Relaxed structures: Co2Ni2AgAl5

Hydrostatic pressure was applied to Co2Ni2AgAl5. The atoms and the lattice relaxed at each pressure.

Co2Ni2AgAl5 (P2/m), relaxed in PBEsol (VASP):
{"group": "P2/m", "cell": {"a": 6.536, "b": 2.811, "c": 6.726, "beta": 91.89}, "sites": [["Ag", "1a", 0, 0, 0], ["Al", "1h", 0.5, 0.5, 0.5], ["Al", "2n", 0.0994, 0.5, 0.3299], ["Al", "2n", 0.328, 0.5, 0.888], ["Co", "2m", 0.2068, 0, 0.6101], ["Ni", "2m", 0.3803, 0, 0.2077]]}

Co2Ni2AgAl5 (P2/m), at 2 GPa, relaxed in r2SCAN (VASP):
{"group": "P2/m", "cell": {"a": 6.504, "b": 2.802, "c": 6.715, "beta": 92.1}, "sites": [["Ag", "1a", 0, 0, 0], ["Al", "1h", 0.5, 0.5, 0.5], ["Al", "2n", 0.1001, 0.5, 0.3297], ["Al", "2n", 0.3281, 0.5, 0.888], ["Co", "2m", 0.2055, 0, 0.6093], ["Ni", "2m", 0.3822, 0, 0.2095]]}

Co2Ni2AgAl5 (P2/m), at 2 GPa, relaxed in PBEsol (VASP):
{"group": "P2/m", "cell": {"a": 6.513, "b": 2.802, "c": 6.69, "beta": 91.76}, "sites": [["Ag", "1a", 0, 0, 0], ["Al", "1h", 0.5, 0.5, 0.5], ["Al", "2n", 0.0998, 0.5, 0.3296], ["Al", "2n", 0.3277, 0.5, 0.8885], ["Co", "2m", 0.2064, 0, 0.6103], ["Ni", "2m", 0.3809, 0, 0.2077]]}

Co2Ni2AgAl5 (P2/m), at 4 GPa, relaxed in r2SCAN (VASP):
{"group": "P2/m", "cell": {"a": 6.481, "b": 2.794, "c": 6.682, "beta": 92.0}, "sites": [["Ag", "1a", 0, 0, 0], ["Al", "1h", 0.5, 0.5, 0.5], ["Al", "2n", 0.1004, 0.5, 0.3294], ["Al", "2n", 0.3278, 0.5, 0.8886], ["Co", "2m", 0.2052, 0, 0.6095], ["Ni", "2m", 0.3827, 0, 0.2094]]}

Co2Ni2AgAl5 (P2/m), at 4 GPa, relaxed in PBEsol (VASP):
{"group": "P2/m", "cell": {"a": 6.492, "b": 2.795, "c": 6.654, "beta": 91.6}, "sites": [["Ag", "1a", 0, 0, 0], ["Al", "1h", 0.5, 0.5, 0.5], ["Al", "2n", 0.1003, 0.5, 0.3293], ["Al", "2n", 0.3274, 0.5, 0.8891], ["Co", "2m", 0.206, 0, 0.6107], ["Ni", "2m", 0.3816, 0, 0.2077]]}

Co2Ni2AgAl5 (P2/m), at 6 GPa, relaxed in r2SCAN (VASP):
{"group": "P2/m", "cell": {"a": 6.46, "b": 2.787, "c": 6.65, "beta": 91.9}, "sites": [["Ag", "1a", 0, 0, 0], ["Al", "1h", 0.5, 0.5, 0.5], ["Al", "2n", 0.1007, 0.5, 0.3291], ["Al", "2n", 0.3275, 0.5, 0.8891], ["Co", "2m", 0.205, 0, 0.6097], ["Ni", "2m", 0.3832, 0, 0.2094]]}

Co2Ni2AgAl5 (P2/m), at 6 GPa, relaxed in PBEsol (VASP):
{"group": "P2/m", "cell": {"a": 6.473, "b": 2.788, "c": 6.617, "beta": 91.41}, "sites": [["Ag", "1a", 0, 0, 0], ["Al", "1h", 0.5, 0.5, 0.5], ["Al", "2n", 0.1009, 0.5, 0.3291], ["Al", "2n", 0.3271, 0.5, 0.8897], ["Co", "2m", 0.2055, 0, 0.6111], ["Ni", "2m", 0.3823, 0, 0.2078]]}
